Crystal record: Ag2SbAlSe4 (Ama2)

This crystal was derived from Ag2SbGaSe4 (I-4) by rearranging the Ag and Sb atoms into a pattern of space group Ama2, then replacing Ga by Al.

Method
We optimised the atoms and lattice with plane-wave PBEsol in VASP, keeping the symmetry. We then ran the hybrid HSE06 (VASP) on the result. For comparison we relaxed it with the machine-learned potential MACE-MPA-0.

Computing times, on virtual CPUs of a shared Intel Xeon server
Method | k-points | One run
PBEsol (VASP) | 4×4×3 | 3.4 min on 2 CPUs
r2SCAN (VASP) | 4×4×3 | 2.5 min on 6 CPUs
B1WC (VASP) | 2×2×2 | 3.8 min on 12 CPUs
HSE06 (VASP) | 2×2×2 | 4.3 min on 12 CPUs
MACE-MPA-0 | n/a | under 1 s on 1 CPU
One run is the wall time to compute the 16-atom cell from scratch, at fixed geometry with those k-points, plus any analysis of its bands, orbitals and charges, which differs between methods.

A machine-learned potential finds that this structure, once disturbed, distorts and gains at least 22 meV per atom. Spin-orbit coupling is left out of the properties listed below, though the crystal holds Sb.

Structure
The crystal is orthorhombic (Ama2). Its primitive cell in POSCAR format:
Ag2SbAlSe4
1.0
-2.9306 2.9306 -5.9405
2.9306 -2.9306 -5.9405
-6.1533 -6.1533 0
Al Se Ag Sb
2 8 4 2
Direct
0.4863 0.5205 0
0.0205 0.9863 0.5
0.3972 0.8613 0
0.8548 0.3443 0.5
0.8787 0.9008 0.7322
0.4008 0.3787 0.2322
0.3613 0.8972 0.5
0.8443 0.3548 0
0.4008 0.3787 0.7678
0.8787 0.9008 0.2678
0.0211 0.9619 0
0.4619 0.5211 0.5
0.4925 0.9925 0.75
0.4925 0.9925 0.25
0.0043 0.5043 0.25
0.0043 0.5043 0.75

Al has 4 Se at 2.33 to 2.45 Å; Ag has 4 Se at 2.56 to 2.69 Å; Sb has 4 Se at 2.70 to 2.85 Å.

Stability
At 0 K, MACE-MPA-0 finds it unstable, with imaginary vibration at the zone centre (down to 37i cm⁻¹).

Properties
Property | PBEsol | HSE06 | MACE-MPA-0
Band gap (eV) | 0.00 | 0.35 | n/a
Formation energy (eV/atom) | −0.250 | n/a | −0.326
Volume per atom (Å³) | 26.78 | n/a | 28.52

It has no band gap in PBEsol.